Relaxed structures: Bi

Hydrostatic pressure was applied to Bi. The atoms and the lattice relaxed at each pressure.

Bi (P4/nmm), unstable to distortion according to a learned potential, relaxed in PBE (Quantum ESPRESSO):
{"group": "P4/nmm", "origin": 2, "cell": {"a": 4.642, "c": 3.271}, "sites": [["Bi", "2c", 0.25, 0.25, 0.5104]]}

Bi (P4/nmm), at 1.5 GPa, relaxed in PBE (Quantum ESPRESSO) (doubtful):
{"group": "P4/nmm", "origin": 2, "cell": {"a": 4.569, "c": 3.258}, "sites": [["Bi", "2c", 0.25, 0.25, 0.5535]]}

Bi (P4/nmm), at 1.5 GPa, relaxed in PBEsol (VASP):
{"group": "P4/nmm", "origin": 2, "cell": {"a": 4.492, "c": 3.211}, "sites": [["Bi", "2c", 0.25, 0.25, 0.4431]]}

Bi (P4/nmm), at 3 GPa, relaxed in PBE (Quantum ESPRESSO):
{"group": "P4/nmm", "origin": 2, "cell": {"a": 4.498, "c": 3.253}, "sites": [["Bi", "2c", 0.25, 0.25, 0.421]]}

Bi (P4/nmm), at 3 GPa, relaxed in PBEsol (VASP):
{"group": "P4/nmm", "origin": 2, "cell": {"a": 4.363, "c": 3.255}, "sites": [["Bi", "2c", 0.25, 0.25, 0.6181]]}

Bi (P4/nmm), at 3 GPa, relaxed in r2SCAN (our DFT code) (doubtful):
{"group": "P4/nmm", "origin": 2, "cell": {"a": 4.526, "c": 3.195}, "sites": [["Bi", "2c", 0.25, 0.25, 0.4743]]}

Bi (P4/nmm), at 3 GPa, relaxed in LDA (CP2K) (doubtful):
{"group": "P4/nmm", "origin": 2, "cell": {"a": 4.45, "c": 3.148}, "sites": [["Bi", "2c", 0.25, 0.25, 0.5311]]}

Bi (P4/nmm), at 4.5 GPa, relaxed in PBE (Quantum ESPRESSO):
{"group": "P4/nmm", "origin": 2, "cell": {"a": 4.393, "c": 3.282}, "sites": [["Bi", "2c", 0.25, 0.25, 0.3795]]}

Bi (P4/nmm), at 4.5 GPa, relaxed in PBEsol (VASP):
{"group": "P4/nmm", "origin": 2, "cell": {"a": 4.282, "c": 3.274}, "sites": [["Bi", "2c", 0.25, 0.25, 0.643]]}

Bi (P4/nmm), at 4.5 GPa, relaxed in r2SCAN (our DFT code) (doubtful):
{"group": "P4/nmm", "origin": 2, "cell": {"a": 4.477, "c": 3.185}, "sites": [["Bi", "2c", 0.25, 0.25, 0.5483]]}

Bi (P4/nmm), at 4.5 GPa, relaxed in LDA (CP2K) (doubtful):
{"group": "P4/nmm", "origin": 2, "cell": {"a": 4.395, "c": 3.149}, "sites": [["Bi", "2c", 0.25, 0.25, 0.5615]]}
